Relaxed structures: W2Mo3S9Se

One point defect at a time was put into a sheet of W2Mo3S9Se: Se-on-S antisite (site 1 of 9); S vacancy (site 6 of 9); S vacancy (site 8 of 9). The perfect cell has 30 atoms. Its lattice was held, and the atoms relaxed.

A sheet of W2Mo3S9Se, relaxed in HSE06:
30
Lattice="1.5833 13.7085 0 -6.3333 0 0 0 0 16.3615" pbc="T T F"
S -4.75 4.565 6.519
S -1.583 4.565 6.519
S -3.167 7.314 6.52
S 0 7.314 6.52
S -3.167 1.815 6.553
S 0 1.815 6.553
S -4.75 10.064 6.556
S -1.583 10.064 6.556
S -3.167 12.797 6.609
S 0 12.797 6.609
Mo -3.167 0.022 8.133
Mo 0 0.022 8.133
Mo -4.75 2.745 8.085
Mo -1.583 2.745 8.085
W -3.167 5.491 8.064
W 0 5.491 8.064
Mo -4.75 8.21 8.077
Mo -1.583 8.21 8.077
W -3.167 10.95 8.123
W 0 10.95 8.123
S -3.167 1.868 9.642
S 0 1.868 9.642
S -4.75 4.585 9.618
S -1.583 4.585 9.618
S -3.167 7.298 9.621
S 0 7.298 9.621
S -4.75 10.01 9.654
S -1.583 10.01 9.654
Se -3.167 12.796 9.839
Se 0 12.796 9.839

A sheet of W2Mo3S9Se, relaxed in PBEsol:
30
Lattice="1.5777 13.6594 0 -6.3107 0 0 0 0 16.3615" pbc="T T F"
S -3.155 1.808 6.542
S 0 1.808 6.542
S -4.733 4.549 6.51
S -1.578 4.549 6.51
S -3.155 7.288 6.511
S 0 7.288 6.511
S -4.733 10.028 6.546
S -1.578 10.028 6.546
S -3.155 12.75 6.598
S 0 12.75 6.598
Mo -3.155 0.021 8.131
Mo 0 0.021 8.131
Mo -4.733 2.736 8.085
Mo -1.578 2.736 8.085
W -3.155 5.47 8.065
W 0 5.47 8.065
Mo -4.733 8.182 8.077
Mo -1.578 8.182 8.077
W -3.155 10.91 8.122
W 0 10.91 8.122
S -4.733 4.569 9.628
S -1.578 4.569 9.628
S -3.155 7.273 9.631
S 0 7.273 9.631
S -3.155 1.86 9.653
S 0 1.86 9.653
S -4.733 9.976 9.664
S -1.578 9.976 9.664
Se -3.155 12.749 9.851
Se 0 12.749 9.851

A neutral Se-on-S antisite (site 1 of 9) in a sheet of W2Mo3S9Se, 30-atom cell, relaxed in HSE06:
30
Lattice="1.5833 13.7085 0 -6.3333 0 0 0 0 16.3615" pbc="T T F"
S -4.75 4.559 6.513
S -1.583 4.559 6.513
S -3.167 7.315 6.496
S 0 7.31 6.499
S -4.75 10.067 6.536
S -1.583 10.066 6.535
S -3.167 1.814 6.563
S 0 1.813 6.596
S -3.166 12.803 6.61
S 0 12.803 6.61
W -3.167 5.5 8.049
Mo -3.167 0.018 8.141
Mo 0 0.001 8.149
Mo -4.737 2.755 8.098
Mo -1.596 2.755 8.098
W 0 5.495 8.053
Mo -4.75 8.211 8.054
Mo -1.583 8.21 8.053
W -3.165 10.944 8.107
W -0.001 10.945 8.107
S -4.744 4.608 9.612
S -1.589 4.609 9.612
S -3.167 7.308 9.599
S 0 7.306 9.601
S -4.75 10.003 9.636
S -1.583 10.001 9.636
S -3.167 1.867 9.652
Se 0 1.873 9.818
Se -3.16 12.77 9.841
Se -0.006 12.77 9.841

A neutral Se-on-S antisite (site 1 of 9) in a sheet of W2Mo3S9Se, 30-atom cell, relaxed in PBEsol:
30
Lattice="1.5777 13.6594 0 -6.3107 0 0 0 0 16.3615" pbc="T T F"
S -4.734 4.543 6.504
S -1.577 4.543 6.504
S -3.156 7.288 6.487
S 0 7.283 6.49
S -4.733 10.032 6.526
S -1.577 10.031 6.525
S -3.155 1.808 6.552
S 0 1.807 6.583
S -3.155 12.757 6.598
S 0 12.757 6.598
W -3.155 5.478 8.05
Mo -3.155 0.018 8.139
Mo 0 0.001 8.145
Mo -4.72 2.746 8.098
Mo -1.59 2.746 8.098
W 0 5.474 8.054
Mo -4.733 8.183 8.054
Mo -1.577 8.182 8.054
W -3.154 10.905 8.107
W -0.001 10.905 8.107
S -4.728 4.591 9.623
S -1.583 4.591 9.623
S -3.155 7.282 9.61
S 0 7.281 9.612
S -4.733 9.969 9.645
S -1.578 9.967 9.645
S -3.155 1.858 9.662
Se 0 1.866 9.831
Se -3.149 12.724 9.853
Se -0.006 12.724 9.853

A neutral Se-on-S antisite (site 1 of 9) in a sheet of W2Mo3S9Se, 30-atom cell, relaxed in r2SCAN:
30
Lattice="1.5978 13.8364 0 -6.3912 0 0 0 0 16.3615" pbc="T T F"
S -4.794 4.608 6.51
S -1.597 4.608 6.51
S -3.196 7.38 6.491
S 0 7.375 6.493
S -4.794 10.164 6.534
S -1.598 10.162 6.533
S -3.196 1.831 6.557
S 0 1.83 6.592
S -3.195 12.916 6.609
S 0 12.917 6.609
W -3.196 5.553 8.048
Mo -3.196 0.017 8.142
Mo 0 -0.001 8.15
Mo -4.78 2.783 8.098
Mo -1.611 2.783 8.098
W 0 5.548 8.052
Mo -4.794 8.287 8.053
Mo -1.598 8.286 8.053
W -3.194 11.044 8.108
W -0.001 11.045 8.108
S -4.788 4.656 9.612
S -1.604 4.657 9.612
S -3.196 7.373 9.603
S 0 7.371 9.604
S -4.794 10.099 9.637
S -1.598 10.096 9.637
S -3.196 1.885 9.657
Se 0 1.891 9.825
Se -3.189 12.884 9.847
Se -0.007 12.885 9.847

A neutral S vacancy (site 6 of 9) in a sheet of W2Mo3S9Se, 30-atom cell, relaxed in HSE06:
29
Lattice="1.5833 13.7085 0 -6.3333 0 0 0 0 16.3615" pbc="T T F"
S -3.193 7.309 6.495
S 0.026 7.309 6.495
S -4.75 10.073 6.451
S -1.583 10.11 6.491
S -3.165 1.807 6.617
S -0.001 1.818 6.611
S -4.749 4.554 6.573
S -1.584 4.563 6.574
S -3.154 12.787 6.603
S -0.012 12.786 6.603
Mo -1.583 8.245 8.019
Mo -4.75 8.293 8.011
W -3.219 10.92 8.046
W 0.052 10.919 8.046
Mo -4.748 2.735 8.146
Mo -1.586 2.741 8.147
W -3.174 5.516 8.097
W 0.007 5.515 8.097
Mo -4.751 13.687 8.145
Mo -1.583 13.691 8.168
S -3.186 7.412 9.583
S 0.019 7.411 9.582
S -1.583 10.015 9.576
S -3.165 1.829 9.697
S -0.001 1.826 9.683
S -4.75 4.609 9.661
S -1.583 4.624 9.659
Se -3.204 12.681 9.837
Se 0.038 12.68 9.837

A neutral S vacancy (site 6 of 9) in a sheet of W2Mo3S9Se, 30-atom cell, relaxed in PBEsol:
29
Lattice="1.5777 13.6594 0 -6.3107 0 0 0 0 16.3615" pbc="T T F"
S -4.733 10.038 6.443
S -3.18 7.28 6.487
S 0.024 7.28 6.487
S -1.578 10.076 6.484
S -3.154 1.803 6.604
S -0.001 1.811 6.6
S -4.732 4.539 6.564
S -1.578 4.545 6.564
S -3.141 12.742 6.594
S -0.014 12.741 6.593
Mo -1.578 8.219 8.019
Mo -4.733 8.261 8.012
W -3.205 10.879 8.048
W 0.05 10.879 8.048
Mo -4.731 2.727 8.146
Mo -1.58 2.732 8.147
W -3.161 5.494 8.098
W 0.005 5.494 8.097
Mo -4.734 13.636 8.142
Mo -1.577 13.646 8.166
S -3.175 7.384 9.593
S 0.02 7.384 9.592
S -1.578 9.983 9.586
S -3.154 1.823 9.708
S -0.001 1.817 9.693
S -4.733 4.593 9.67
S -1.578 4.605 9.669
Se -3.191 12.636 9.848
Se 0.036 12.635 9.848

A neutral S vacancy (site 6 of 9) in a sheet of W2Mo3S9Se, 30-atom cell, relaxed in r2SCAN:
29
Lattice="1.5978 13.8364 0 -6.3912 0 0 0 0 16.3615" pbc="T T F"
S -4.793 10.17 6.45
S -3.219 7.375 6.49
S 0.023 7.374 6.49
S -1.598 10.204 6.487
S -3.194 1.825 6.611
S -0.001 1.834 6.606
S -4.793 4.603 6.571
S -1.599 4.611 6.572
S -3.184 12.902 6.601
S -0.012 12.901 6.601
Mo -1.598 8.323 8.019
Mo -4.793 8.369 8.011
W -3.248 11.02 8.046
W 0.052 11.019 8.046
Mo -4.791 2.763 8.147
Mo -1.6 2.769 8.147
W -3.203 5.569 8.097
W 0.007 5.569 8.096
Mo -4.794 13.812 8.146
Mo -1.597 13.818 8.169
S -3.217 7.478 9.587
S 0.021 7.478 9.586
S -1.598 10.112 9.575
S -3.194 1.846 9.704
S -0.001 1.843 9.69
S -4.794 4.659 9.662
S -1.598 4.673 9.66
Se -3.234 12.792 9.842
Se 0.039 12.791 9.842

A neutral S vacancy (site 8 of 9) in a sheet of W2Mo3S9Se, 30-atom cell, relaxed in HSE06:
29
Lattice="1.5833 13.7085 0 -6.3333 0 0 0 0 16.3615" pbc="T T F"
S 0 7.336 6.439
S -4.771 4.559 6.483
S -1.563 4.558 6.483
S -3.167 7.366 6.468
S -3.168 1.808 6.596
S 0.001 1.804 6.598
S -1.593 10.05 6.563
S -4.74 10.05 6.563
S -3.165 12.781 6.669
S -0.001 12.793 6.663
W -3.167 5.532 8.005
W 0 5.559 7.981
Mo -4.788 8.176 8.022
Mo -1.545 8.176 8.022
Mo -4.754 2.768 8.107
Mo -1.58 2.766 8.106
W 0 10.908 8.142
Mo -6.331 0.013 8.186
Mo -3.169 0.019 8.188
W -3.166 10.909 8.163
S -4.778 4.698 9.571
S -1.556 4.697 9.57
S -3.167 7.29 9.568
S -3.167 1.905 9.674
S 0 1.891 9.673
S -4.787 9.914 9.659
S -1.546 9.913 9.659
Se -3.166 12.761 9.887
Se -0.001 12.762 9.875

A neutral S vacancy (site 8 of 9) in a sheet of W2Mo3S9Se, 30-atom cell, relaxed in PBEsol:
29
Lattice="1.5777 13.6594 0 -6.3107 0 0 0 0 16.3615" pbc="T T F"
S 0 7.309 6.43
S -4.752 4.539 6.476
S -1.559 4.539 6.476
S -3.155 7.34 6.459
S -3.157 1.8 6.586
S 0.001 1.799 6.588
S -4.722 10.017 6.553
S -1.589 10.016 6.553
S -3.154 12.737 6.657
S -0.001 12.748 6.653
W -3.155 5.511 8.006
W 0 5.535 7.982
Mo -4.769 8.148 8.023
Mo -1.542 8.148 8.023
Mo -4.735 2.759 8.109
Mo -1.576 2.757 8.108
W 0 10.868 8.14
Mo -6.308 0.013 8.185
Mo -3.158 0.019 8.187
W -3.155 10.872 8.163
S -4.761 4.68 9.58
S -1.55 4.679 9.58
S -3.155 7.267 9.578
S -3.155 1.895 9.686
S 0 1.883 9.684
S -4.768 9.881 9.666
S -1.542 9.88 9.666
Se -3.155 12.716 9.9
Se -0.001 12.713 9.887

A neutral S vacancy (site 8 of 9) in a sheet of W2Mo3S9Se, 30-atom cell, relaxed in r2SCAN:
29
Lattice="1.5978 13.8364 0 -6.3912 0 0 0 0 16.3615" pbc="T T F"
S 0 7.4 6.434
S -4.812 4.607 6.48
S -1.58 4.606 6.48
S -3.196 7.427 6.46
S -3.197 1.825 6.591
S 0.001 1.822 6.593
S -4.784 10.148 6.561
S -1.607 10.147 6.56
S -3.194 12.896 6.669
S -0.001 12.907 6.664
W -3.196 5.586 8.004
W 0 5.61 7.978
Mo -4.831 8.251 8.022
Mo -1.56 8.251 8.022
Mo -4.797 2.796 8.107
Mo -1.595 2.794 8.107
W 0 11.007 8.143
Mo -6.388 0.012 8.189
Mo -3.199 0.019 8.19
W -3.195 11.009 8.163
S -4.823 4.748 9.57
S -1.568 4.747 9.57
S -3.195 7.357 9.571
S -3.196 1.924 9.681
S 0 1.91 9.679
S -4.83 10.008 9.659
S -1.561 10.007 9.659
Se -3.195 12.875 9.894
Se -0.001 12.875 9.882
